Relaxed structures: In4AlAs5

One point defect at a time was put into In4AlAs5: Al-on-In antisite (site 1 of 2); Li interstitial. The perfect cell has 30 atoms. Its lattice was held, and the atoms relaxed.

In4AlAs5 (Cm), relaxed in r2SCAN (VASP):
{"group": "Cm", "cell": {"a": 7.366, "b": 21.287, "c": 4.255, "beta": 125.28}, "sites": [["Al", "2a", 0.2523, 0.5, 0.7524], ["As", "2a", 0.0309, 0.5, 0.031], ["As", "4b", 0.4915, 0.4063, 0.9914], ["As", "4b", 0.4926, 0.1997, 0.9926], ["In", "4b", 0.2486, 0.3026, 0.7486], ["In", "4b", 0.2508, 0.0964, 0.7507]]}

In4AlAs5 (Cm), relaxed in PBEsol (VASP):
{"group": "Cm", "cell": {"a": 7.35, "b": 21.236, "c": 4.248, "beta": 125.31}, "sites": [["Al", "2a", 0.2516, 0.5, 0.7518], ["As", "2a", 0.0299, 0.5, 0.0301], ["As", "4b", 0.4919, 0.406, 0.9919], ["As", "4b", 0.4926, 0.1997, 0.9926], ["In", "4b", 0.2488, 0.3026, 0.7488], ["In", "4b", 0.2509, 0.0964, 0.7507]]}

A neutral Al-on-In antisite (site 1 of 2) in In4AlAs5 (Cm), 30-atom cell, relaxed in r2SCAN (VASP):
30
Lattice="-4.255 0 -6.0134 -8.5099 0 6.0134 2.1275 10.6435 3.0067" pbc="T T T"
As -6.375 0.015 -2.842
Al -8.505 0.005 -1.497
Al -4.26 0.002 -1.488
In -4.23 4.199 -1.509
In -4.261 8.583 -1.492
As -8.509 1.995 -0.049
As -4.27 1.999 -0.034
As -8.508 6.391 -0.043
As -4.271 6.38 -0.026
As -0.011 10.64 0.168
In -10.641 2.087 1.509
In -6.4 2.072 1.54
In -2.105 2.074 1.477
In -10.639 6.416 1.496
In -6.4 6.417 1.528
In -2.106 6.413 1.464
As -2.117 8.628 2.932
As -10.65 8.658 2.943
As -2.125 4.249 2.972
As -6.382 8.649 2.953
As -10.525 4.257 3.051
As -6.497 4.25 3.055
Al -8.512 0.042 4.522
Al -8.509 4.213 4.498
In -4.279 4.201 4.501
In -8.514 8.551 4.515
In -4.246 8.585 4.503
As -8.496 2.127 5.885
As -8.495 6.271 5.902
As -4.253 10.637 6.195

A neutral Al-on-In antisite (site 1 of 2) in In4AlAs5 (Cm), 30-atom cell, relaxed in PBEsol (VASP):
30
Lattice="-4.2477 0 -5.998 -8.4954 0 5.998 2.1238 10.618 2.999" pbc="T T T"
As -6.364 0.016 -2.84
Al -8.49 0.005 -1.498
Al -4.252 0.003 -1.487
In -4.223 4.19 -1.505
In -4.253 8.562 -1.489
As -8.495 1.996 -0.046
As -4.262 2 -0.031
As -8.494 6.376 -0.042
As -4.264 6.366 -0.025
As -0.01 10.614 0.162
In -10.622 2.081 1.505
In -6.389 2.069 1.535
In -2.102 2.071 1.474
In -10.621 6.4 1.493
In -6.389 6.402 1.523
In -2.103 6.399 1.461
As -10.631 8.63 2.939
As -6.371 8.624 2.949
As -2.113 8.603 2.929
As -10.513 4.245 3.04
As -6.481 4.241 3.044
As -2.122 4.24 2.966
Al -8.498 0.04 4.508
Al -8.495 4.203 4.488
In -4.272 4.192 4.489
In -8.499 8.529 4.503
In -4.238 8.563 4.491
As -8.482 2.121 5.878
As -8.48 6.261 5.892
As -4.247 10.611 6.174

A neutral Li interstitial in In4AlAs5 (Cm), 30-atom cell, relaxed in r2SCAN (VASP):
31
Lattice="-4.255 0 -6.0134 -8.5099 0 6.0134 2.1275 10.6435 3.0067" pbc="T T T"
As -2.134 4.253 -3.01
As -2.136 8.669 -3.013
As -6.395 0.016 -2.735
As -2.153 0.004 -2.745
In -4.241 4.144 -1.461
Li -6.418 6.425 -1.518
Al -8.537 0.011 -1.433
In -4.234 8.647 -1.433
As -8.54 1.974 0.019
As -4.282 1.971 0.025
As -0.028 2 0.016
As -8.53 6.395 0.015
As -4.294 6.385 -0.007
In -2.119 6.444 1.472
In -10.671 2.042 1.576
In -2.15 2.035 1.57
In -6.417 2.055 1.567
In -10.683 6.454 1.575
In -6.408 6.454 1.622
Al -2.142 10.639 1.589
As -6.413 4.246 3.014
As -2.161 4.266 3.016
As -2.164 8.633 3.027
As -6.419 8.679 3.01
As -6.408 0.033 3.271
Al -8.54 0.021 4.589
In -8.535 4.185 4.56
In -4.325 4.157 4.578
In -8.537 8.623 4.578
In -4.338 8.651 4.602
As -8.501 6.397 5.98

A neutral Li interstitial in In4AlAs5 (Cm), 30-atom cell, relaxed in PBEsol (VASP):
31
Lattice="-4.2477 0 -5.998 -8.4954 0 5.998 2.1238 10.618 2.999" pbc="T T T"
As -2.131 4.24 -2.999
As -2.133 8.643 -3.002
As -6.385 0.016 -2.737
As -2.147 0.002 -2.747
In -4.237 4.142 -1.456
Li -6.411 6.42 -1.502
Al -8.522 0.011 -1.435
Al -4.261 0.002 -1.423
In -4.228 8.621 -1.43
As -8.526 1.976 0.021
As -4.277 1.976 0.026
As -0.026 1.998 0.018
As -8.525 6.378 0.023
As -4.279 6.37 0.001
In -2.109 6.432 1.48
In -10.652 2.038 1.57
In -6.407 2.05 1.563
In -2.147 2.031 1.561
In -10.672 6.436 1.578
In -6.397 6.436 1.614
As -6.4 4.234 3.007
As -2.156 4.253 3.008
As -2.16 8.616 3.022
As -6.408 8.651 3.003
As -6.397 0.03 3.254
In -8.518 4.173 4.547
Al -8.524 0.02 4.571
In -4.313 4.153 4.567
In -8.522 8.597 4.564
In -4.33 8.622 4.589
As -8.486 6.379 5.965
